Relaxed structures: U3Si

In U3Si, every U atom was replaced by Sc, Y, Zr or Lu. Each began in the structure of U3Si, and the atoms and the lattice relaxed within its symmetry.

U3Si (I4/mcm), relaxed in mBEEF (VASP):
{"group": "I4/mcm", "cell": {"a": 5.814, "c": 8.308}, "sites": [["Si", "4a", 0, 0, 0.25], ["U", "4b", 0, 0.5, 0.25], ["U", "8h", 0.214, 0.286, 0.5]]}

Sc3Si (Pm-3m), relaxed in r2SCAN (our DFT code):
{"group": "Pm-3m", "cell": {"a": 4.305}, "sites": [["Sc", "3d", 0, 0, 0.5], ["Si", "1b", 0.5, 0.5, 0.5]]}

Sc3Si (Pm-3m), relaxed in PBEsol (VASP):
{"group": "Pm-3m", "cell": {"a": 4.253}, "sites": [["Sc", "3d", 0, 0, 0.5], ["Si", "1b", 0.5, 0.5, 0.5]]}

Sc3Si (Pm-3m), relaxed in mBEEF (VASP):
{"group": "Pm-3m", "cell": {"a": 4.322}, "sites": [["Sc", "3c", 0, 0.5, 0.5], ["Si", "1a", 0, 0, 0]]}

Y3Si (Pm-3m), relaxed in r2SCAN (our DFT code):
{"group": "Pm-3m", "cell": {"a": 4.655}, "sites": [["Si", "1a", 0, 0, 0], ["Y", "3c", 0, 0.5, 0.5]]}

Y3Si (Pm-3m), relaxed in mBEEF (VASP):
{"group": "Pm-3m", "cell": {"a": 4.663}, "sites": [["Si", "1b", 0.5, 0.5, 0.5], ["Y", "3d", 0, 0, 0.5]]}

Zr3Si (Pm-3m), relaxed in r2SCAN (our DFT code):
{"group": "Pm-3m", "cell": {"a": 4.305}, "sites": [["Si", "1b", 0.5, 0.5, 0.5], ["Zr", "3d", 0, 0, 0.5]]}

Zr3Si (Pm-3m), relaxed in mBEEF (VASP):
{"group": "Pm-3m", "cell": {"a": 4.288}, "sites": [["Si", "1a", 0, 0, 0], ["Zr", "3c", 0, 0.5, 0.5]]}

Lu3Si (Pm-3m), relaxed in r2SCAN (our DFT code):
{"group": "Pm-3m", "cell": {"a": 4.492}, "sites": [["Lu", "3c", 0, 0.5, 0.5], ["Si", "1a", 0, 0, 0]]}

Lu3Si (Pm-3m), relaxed in PBEsol (VASP):
{"group": "Pm-3m", "cell": {"a": 4.447}, "sites": [["Lu", "3d", 0, 0, 0.5], ["Si", "1b", 0.5, 0.5, 0.5]]}

Lu3Si (Pm-3m), relaxed in mBEEF (VASP):
{"group": "Pm-3m", "cell": {"a": 4.482}, "sites": [["Lu", "3d", 0, 0, 0.5], ["Si", "1b", 0.5, 0.5, 0.5]]}
